Relaxed structures: HfZrC2

Biaxial strain was applied to HfZrC2 in the (0001) plane. Positive strain is tensile. Indices refer to the conventional cell of the ordered crystal (R-3m). On the cubic axes of the simpler crystal in which Zr and Hf aren't told apart, (0001) is of the type {111}. The atoms and the rest of the lattice relaxed, so that the only stress is the imposed one.

HfZrC2 (R-3m), relaxed in LDA (Quantum ESPRESSO):
{"group": "R-3m", "cell": {"a": 3.259, "c": 15.967}, "sites": [["C", "6c", 0, 0, 0.2488], ["Hf", "3b", 0, 0, 0.5], ["Zr", "3a", 0, 0, 0]]}

HfZrC2 (R-3m), relaxed in PBE (CP2K):
{"group": "R-3m", "cell": {"a": 3.296, "c": 16.141}, "sites": [["C", "6c", 0, 0, 0.2486], ["Hf", "3b", 0, 0, 0.5], ["Zr", "3a", 0, 0, 0]]}

HfZrC2 (R-3m), -2% biaxial strain in the (0001) plane, relaxed in PBEsol (our DFT code):
{"group": "R-3m", "cell": {"a": 3.214, "c": 16.25}, "sites": [["C", "6c", 0, 0, 0.2488], ["Hf", "3b", 0, 0, 0.5], ["Zr", "3a", 0, 0, 0]]}

HfZrC2 (R-3m), -2% biaxial strain in the (0001) plane, relaxed in LDA (Quantum ESPRESSO):
{"group": "R-3m", "cell": {"a": 3.194, "c": 16.157}, "sites": [["C", "6c", 0, 0, 0.2488], ["Hf", "3b", 0, 0, 0.5], ["Zr", "3a", 0, 0, 0]]}

HfZrC2 (R-3m), -2% biaxial strain in the (0001) plane, relaxed in PBE (CP2K):
{"group": "R-3m", "cell": {"a": 3.23, "c": 16.316}, "sites": [["C", "6c", 0, 0, 0.2485], ["Hf", "3b", 0, 0, 0.5], ["Zr", "3a", 0, 0, 0]]}

HfZrC2 (R-3m), -1% biaxial strain in the (0001) plane, relaxed in PBEsol (our DFT code):
{"group": "R-3m", "cell": {"a": 3.247, "c": 16.157}, "sites": [["C", "6c", 0, 0, 0.2488], ["Hf", "3b", 0, 0, 0.5], ["Zr", "3a", 0, 0, 0]]}

HfZrC2 (R-3m), -1% biaxial strain in the (0001) plane, relaxed in LDA (Quantum ESPRESSO):
{"group": "R-3m", "cell": {"a": 3.227, "c": 16.061}, "sites": [["C", "6c", 0, 0, 0.2488], ["Hf", "3b", 0, 0, 0.5], ["Zr", "3a", 0, 0, 0]]}

HfZrC2 (R-3m), -1% biaxial strain in the (0001) plane, relaxed in PBE (CP2K):
{"group": "R-3m", "cell": {"a": 3.263, "c": 16.228}, "sites": [["C", "6c", 0, 0, 0.2485], ["Hf", "3b", 0, 0, 0.5], ["Zr", "3a", 0, 0, 0]]}

HfZrC2 (R-3m), +1% biaxial strain in the (0001) plane, relaxed in PBEsol (our DFT code):
{"group": "R-3m", "cell": {"a": 3.312, "c": 15.974}, "sites": [["C", "6c", 0, 0, 0.2488], ["Hf", "3b", 0, 0, 0.5], ["Zr", "3a", 0, 0, 0]]}

HfZrC2 (R-3m), +1% biaxial strain in the (0001) plane, relaxed in LDA (Quantum ESPRESSO):
{"group": "R-3m", "cell": {"a": 3.292, "c": 15.871}, "sites": [["C", "6c", 0, 0, 0.2488], ["Hf", "3b", 0, 0, 0.5], ["Zr", "3a", 0, 0, 0]]}

HfZrC2 (R-3m), +1% biaxial strain in the (0001) plane, relaxed in PBE (CP2K):
{"group": "R-3m", "cell": {"a": 3.329, "c": 16.054}, "sites": [["C", "6c", 0, 0, 0.2486], ["Hf", "3b", 0, 0, 0.5], ["Zr", "3a", 0, 0, 0]]}

HfZrC2 (R-3m), +2% biaxial strain in the (0001) plane, relaxed in PBEsol (our DFT code):
{"group": "R-3m", "cell": {"a": 3.345, "c": 15.879}, "sites": [["C", "6c", 0, 0, 0.2488], ["Hf", "3b", 0, 0, 0.5], ["Zr", "3a", 0, 0, 0]]}

HfZrC2 (R-3m), +2% biaxial strain in the (0001) plane, relaxed in LDA (Quantum ESPRESSO):
{"group": "R-3m", "cell": {"a": 3.325, "c": 15.773}, "sites": [["C", "6c", 0, 0, 0.2488], ["Hf", "3b", 0, 0, 0.5], ["Zr", "3a", 0, 0, 0]]}

HfZrC2 (R-3m), +2% biaxial strain in the (0001) plane, relaxed in r2SCAN (our DFT code):
{"group": "R-3m", "cell": {"a": 3.372, "c": 16.035}, "sites": [["C", "6c", 0, 0, 0.2487], ["Hf", "3b", 0, 0, 0.5], ["Zr", "3a", 0, 0, 0]]}

HfZrC2 (R-3m), +2% biaxial strain in the (0001) plane, relaxed in PBE (CP2K):
{"group": "R-3m", "cell": {"a": 3.362, "c": 15.967}, "sites": [["C", "6c", 0, 0, 0.2486], ["Hf", "3b", 0, 0, 0.5], ["Zr", "3a", 0, 0, 0]]}

HfZrC2 (R-3m), +2% biaxial strain in the (0001) plane, other dimensions held, relaxed in PBEsol (our DFT code):
{"group": "R-3m", "cell": {"a": 3.345, "c": 16.065}, "sites": [["C", "6c", 0, 0, 0.2488], ["Hf", "3b", 0, 0, 0.5], ["Zr", "3a", 0, 0, 0]]}

HfZrC2 (R-3m), +2% biaxial strain in the (0001) plane, other dimensions held, relaxed in LDA (Quantum ESPRESSO):
{"group": "R-3m", "cell": {"a": 3.325, "c": 15.966}, "sites": [["C", "6c", 0, 0, 0.2488], ["Hf", "3b", 0, 0, 0.5], ["Zr", "3a", 0, 0, 0]]}

HfZrC2 (R-3m), +2% biaxial strain in the (0001) plane, other dimensions held, relaxed in PBE (CP2K):
{"group": "R-3m", "cell": {"a": 3.362, "c": 16.132}, "sites": [["C", "6c", 0, 0, 0.2486], ["Hf", "3b", 0, 0, 0.5], ["Zr", "3a", 0, 0, 0]]}
